Relaxed structures: Si2CGe

One point defect at a time was put into Si2CGe: Si-on-C antisite (site 2 of 2); C-on-Si antisite (next to 4 Ge); Li interstitial. The perfect cell has 32 atoms. Its lattice was held, and the atoms relaxed.

Si2CGe (P3m1), relaxed in PBE (VASP):
{"group": "P3m1", "cell": {"a": 3.482, "c": 11.821}, "sites": [["C", "1b", "1/3", "2/3", 0.085], ["C", "1c", "2/3", "1/3", 0.2931], ["Ge", "1b", "1/3", "2/3", 0.5464], ["Ge", "1c", "2/3", "1/3", 0.8369], ["Si", "1b", "1/3", "2/3", 0.2467], ["Si", "1b", "1/3", "2/3", 0.7464], ["Si", "1c", "2/3", "1/3", 0.0406], ["Si", "1c", "2/3", "1/3", 0.4548]]}

A neutral Si-on-C antisite (site 2 of 2) in Si2CGe (P3m1), 32-atom cell, relaxed in PBE (VASP):
{"group": "P3m1", "cell": {"a": 6.964, "c": 11.821}, "sites": [["C", "1c", "2/3", "1/3", 0.915], ["C", "3d", 0.1618, 0.3236, 0.9204], ["C", "3d", 0.3224, 0.1612, 0.7101], ["Ge", "1b", "1/3", "2/3", 0.1657], ["Ge", "1c", "2/3", "1/3", 0.4638], ["Ge", "3d", 0.1577, 0.3154, 0.4457], ["Ge", "3d", 0.3436, 0.1718, 0.1624], ["Si", "1b", "1/3", "2/3", 0.5075], ["Si", "1b", "1/3", "2/3", 0.698], ["Si", "1b", "1/3", "2/3", 0.9606], ["Si", "1c", "2/3", "1/3", 0.2631], ["Si", "1c", "2/3", "1/3", 0.7538], ["Si", "3d", 0.1509, 0.3017, 0.7589], ["Si", "3d", 0.1627, 0.3254, 0.2483], ["Si", "3d", 0.3288, 0.1644, 0.549], ["Si", "3d", 0.333, 0.1665, 0.9626]]}

A neutral C-on-Si antisite (next to 4 Ge) in Si2CGe (P3m1), 32-atom cell, relaxed in PBE (VASP):
{"group": "P3m1", "cell": {"a": 6.964, "c": 11.821}, "sites": [["C", "1a", 0, 0, 0.243], ["C", "1a", 0, 0, 0.9154], ["C", "1c", "2/3", "1/3", 0.7088], ["C", "3d", 0.0013, 0.5007, 0.9166], ["C", "3d", 0.1642, 0.3284, 0.7032], ["Ge", "1a", 0, 0, 0.4248], ["Ge", "1c", "2/3", "1/3", 0.1624], ["Ge", "3d", 0.0001, 0.5, 0.4544], ["Ge", "3d", 0.1524, 0.3048, 0.1754], ["Si", "1a", 0, 0, 0.7531], ["Si", "1c", "2/3", "1/3", 0.547], ["Si", "1c", "2/3", "1/3", 0.9599], ["Si", "3d", 0, 0.5, 0.7531], ["Si", "3d", 0.16, 0.3199, 0.5391], ["Si", "3d", 0.1649, 0.3297, 0.9657], ["Si", "3d", 0.5012, 0.0023, 0.2544]]}

A neutral Li interstitial in Si2CGe (P3m1), 32-atom cell, relaxed in PBE (VASP):
{"group": "P3m1", "cell": {"a": 6.964, "c": 11.821}, "sites": [["C", "1a", 0, 0, 0.7069], ["C", "1b", "1/3", "2/3", 0.91], ["C", "3d", 0.3309, 0.1655, 0.9159], ["C", "3d", 0.5022, 0.0043, 0.7083], ["Ge", "1a", 0, 0, 0.1628], ["Ge", "1b", "1/3", "2/3", 0.4661], ["Ge", "3d", 0.0191, 0.5095, 0.1633], ["Ge", "3d", 0.332, 0.166, 0.4508], ["Li", "1c", "2/3", "1/3", 0.067], ["Si", "1a", 0, 0, 0.5448], ["Si", "1a", 0, 0, 0.9602], ["Si", "1b", "1/3", "2/3", 0.2682], ["Si", "1b", "1/3", "2/3", 0.748], ["Si", "3d", 0.0137, 0.5068, 0.9534], ["Si", "3d", 0.3344, 0.1672, 0.754], ["Si", "3d", 0.3368, 0.1684, 0.2498], ["Si", "3d", 0.5043, 0.0086, 0.5467]]}
